Relaxed structures: Hf2NiCu

Biaxial strain was applied to Hf2NiCu in the (010) plane. Positive strain is tensile. Indices refer to the conventional cell of the ordered crystal (Amm2). The atoms and the rest of the lattice relaxed, so that the only stress is the imposed one.

Hf2NiCu (Amm2), -0.8% biaxial strain in the (010) plane, relaxed in PBEsol (Quantum ESPRESSO) (doubtful):
{"group": "Amm2", "cell": {"a": 4.033, "b": 3.257, "c": 9.736}, "sites": [["Cu", "2a", 0, 0, 0.922], ["Hf", "2a", 0, 0, 0.6433], ["Hf", "2b", 0.5, 0, 0.3554], ["Ni", "2b", 0.5, 0, 0.0793]]}

Hf2NiCu (Amm2), +0.8% biaxial strain in the (010) plane, relaxed in PBEsol (Quantum ESPRESSO) (doubtful):
{"group": "Amm2", "cell": {"a": 4.099, "b": 3.191, "c": 9.893}, "sites": [["Cu", "2a", 0, 0, 0.9223], ["Hf", "2a", 0, 0, 0.6437], ["Hf", "2b", 0.5, 0, 0.3552], ["Ni", "2b", 0.5, 0, 0.0789]]}

Hf2NiCu (Amm2), +1.6% biaxial strain in the (010) plane, relaxed in PBEsol (Quantum ESPRESSO) (doubtful):
{"group": "Amm2", "cell": {"a": 4.131, "b": 3.157, "c": 9.972}, "sites": [["Cu", "2a", 0, 0, 0.9226], ["Hf", "2a", 0, 0, 0.6438], ["Hf", "2b", 0.5, 0, 0.3547], ["Ni", "2b", 0.5, 0, 0.0789]]}

Hf2NiCu (Amm2), +1.6% biaxial strain in the (010) plane, other dimensions held, relaxed in PBEsol (Quantum ESPRESSO) (doubtful):
{"group": "Amm2", "cell": {"a": 4.131, "b": 3.227, "c": 9.972}, "sites": [["Cu", "2a", 0, 0, 0.922], ["Hf", "2a", 0, 0, 0.6429], ["Hf", "2b", 0.5, 0, 0.3563], ["Ni", "2b", 0.5, 0, 0.0788]]}
